Relaxed structures: Mn3Ga2Al

Films of Mn3Ga2Al were cut with (010) or (100) faces. Each has the bulk's composition, and bare surfaces. Indices refer to the conventional cell of the ordered crystal (Cmmm). On the tetragonal axes of the simpler crystal in which Al and Ga aren't told apart, (010) is of the type {110} and (100) is of the type {110}. The in-plane lattice was held at the bulk's, and all atoms relaxed.

The (010) surface of Mn3Ga2Al (Cmmm), 11.4 Å film, spin-polarized, relaxed in r2SCAN:
12
Lattice="3.729 0 0 0 3.7979 0 0 0 22.5194" pbc="T T F"
Mn 0 0 6.372
Ga 1.865 1.899 6.436
Al 1.865 0 8.345
Mn 0 1.899 8.432
Mn 0 0 10.315
Ga 1.865 1.899 10.28
Ga 1.865 0 12.24
Mn 0 1.899 12.205
Mn 0 0 14.087
Al 1.865 1.899 14.175
Ga 1.865 0 16.083
Mn 0 1.899 16.148

The (010) surface of Mn3Ga2Al (Cmmm), 11.4 Å film, spin-polarized, relaxed in PBEsol:
12
Lattice="3.5328 0 0 0 3.7955 0 0 0 22.5194" pbc="T T F"
Ga 1.766 1.898 6.433
Mn 0 0 6.541
Al 1.766 0 8.383
Mn 0 1.898 8.425
Mn 0 0 10.325
Ga 1.766 1.898 10.286
Ga 1.766 0 12.234
Mn 0 1.898 12.194
Mn 0 0 14.095
Al 1.766 1.898 14.136
Mn 0 1.898 15.978
Ga 1.766 0 16.086
